Crystal record: RuCoSi2 (P21)

The starting structure is that of CoSi (P2_13), with 1/2 of the Co replaced by Ru in one ordered arrangement.

Method
The geometry is from PBEsol (420 eV cutoff) under symmetry constraints. Values from the machine-learned potential PET-OMat-S follow a separate relaxation.

Computing times, on virtual CPUs of a shared Intel Xeon (Granite Rapids) server
Method | k-points | One run
PBEsol | 8×8×8 | 47 s on 16 CPUs
PET-OMat-S | n/a | under 1 s on 1 CPU
One run is the wall time to compute the 8-atom cell from scratch, at fixed geometry with those k-points, plus any analysis of its bands, orbitals and charges, which differs between methods.

The density of states is a broadened average over interpolated bands, and can be 20% or more from the value at the Fermi level itself. The spins were started parallel, and another order may lie lower.

Properties
Property | Method and value
Formation energy (eV/atom) | PBEsol gives −0.663, PET-OMat-S gives −0.589
Spin moment per atom (μB) | PBEsol gives 0.19
Volume per atom (Å³) | PBEsol gives 11.87, PET-OMat-S gives 12.13
Bulk modulus (GPa) | PET-OMat-S gives 203
Density of states at E_F (states/eV per atom) | PBEsol gives 0.57

It has no band gap in PBEsol, and the states at the Fermi level are mainly Co d and Ru d.

Experiment
A sample of this composition has been made, with a cell that fits P213 (Borisov et al., 2022).

Stability
At 0 K, PET-OMat-S finds no imaginary vibration in a supercell of 64 atoms.

Structure
data_RuCoSi2
_symmetry_space_group_name_H-M 'P21'
_symmetry_Int_Tables_number 4
_cell_length_a 4.56
_cell_length_b 4.561
_cell_length_c 4.567
_cell_angle_alpha 90
_cell_angle_beta 90.23
_cell_angle_gamma 90
loop_
_atom_site_label
_atom_site_fract_x
_atom_site_fract_y
_atom_site_fract_z
Si1 0.5929 0.8428 0.1529
Si2 0.0946 0.1582 0.3271
Co1 0.1083 0.638 0.1351
Ru1 0.6204 0.361 0.3558